Relaxed structures: MnCoPtAl

Films of MnCoPtAl with (110) faces were cut to different thicknesses. Each has the bulk's composition, and bare surfaces. The in-plane lattice was held at the bulk's, and all atoms relaxed.

The (110) surface of MnCoPtAl (F-43m), 4.2 Å film, spin-polarized, relaxed in r2SCAN (VASP):
8
Lattice="5.9609 0 0 0 4.215 0 0 0 15.0897" pbc="T T F"
Mn 2.994 2.108 6.308
Al 5.952 2.108 6.535
Pt 1.386 0 6.564
Co 4.57 0 6.608
Co 1.59 2.108 8.482
Pt 4.367 2.108 8.526
Al 2.972 0 8.555
Mn 0.013 0 8.782

The (110) surface of MnCoPtAl (F-43m), 4.2 Å film, spin-polarized, relaxed in PBEsol (VASP):
8
Lattice="5.9112 0 0 0 4.1798 0 0 0 15.0897" pbc="T T F"
Mn 3.008 2.09 6.374
Al 5.855 2.09 6.452
Pt 1.412 0 6.562
Co 4.502 0 6.729
Co 1.547 2.09 8.36
Pt 4.368 2.09 8.528
Al 2.899 0 8.638
Mn 0.053 0 8.716

The (110) surface of MnCoPtAl (F-43m), 6.3 Å film, spin-polarized, relaxed in r2SCAN (VASP):
12
Lattice="5.9609 0 0 0 4.215 0 0 0 17.1795" pbc="T T F"
Mn 3.018 2.108 6.36
Al 5.951 2.108 6.496
Pt 1.454 0 6.551
Co 4.525 0 6.562
Al 2.982 0 8.59
Mn 5.925 0 8.59
Co 1.49 2.108 8.59
Pt 4.415 2.108 8.59
Pt 1.454 0 10.629
Co 4.525 0 10.617
Al 5.951 2.108 10.684
Mn 3.018 2.108 10.819

The (110) surface of MnCoPtAl (F-43m), 6.3 Å film, spin-polarized, relaxed in PBEsol (VASP):
12
Lattice="5.9112 0 0 0 4.1798 0 0 0 17.1795" pbc="T T F"
Mn 2.995 2.09 6.419
Al 5.901 2.09 6.472
Pt 1.456 0 6.564
Co 4.472 0 6.657
Al 2.925 0 8.59
Mn 5.901 0 8.59
Co 1.461 2.09 8.59
Pt 4.4 2.09 8.59
Co 4.472 0 10.522
Pt 1.456 0 10.615
Al 5.901 2.09 10.707
Mn 2.995 2.09 10.761

The (110) surface of MnCoPtAl (F-43m), 8.4 Å film, spin-polarized, relaxed in r2SCAN (VASP):
16
Lattice="5.9609 0 0 0 4.215 0 0 0 19.2692" pbc="T T F"
Mn 3.027 2.108 6.354
Pt 1.448 0 6.524
Al 5.95 2.108 6.46
Co 4.534 0 6.554
Al 2.972 0 8.568
Mn 5.942 0 8.602
Co 1.483 2.108 8.565
Pt 4.448 2.108 8.585
Pt 1.467 0 10.685
Co 4.464 0 10.704
Mn 2.962 2.108 10.668
Al 5.953 2.108 10.701
Co 1.553 2.108 12.716
Pt 4.429 2.108 12.745
Al 2.97 0 12.809
Mn 0.046 0 12.915

The (110) surface of MnCoPtAl (F-43m), 8.4 Å film, spin-polarized, relaxed in PBEsol (VASP):
16
Lattice="5.9112 0 0 0 4.1798 0 0 0 19.2692" pbc="T T F"
Al 0.001 2.09 6.449
Mn 2.997 2.09 6.411
Pt 1.454 0 6.59
Co 4.486 0 6.677
Al 2.935 0 8.605
Mn 5.893 0 8.605
Co 1.464 2.09 8.595
Pt 4.415 2.09 8.587
Pt 1.459 0 10.682
Co 4.419 0 10.674
Mn 2.938 2.09 10.664
Al 5.89 2.09 10.665
Co 1.53 2.09 12.592
Pt 4.409 2.09 12.679
Al 2.956 0 12.82
Mn 0.042 0 12.858
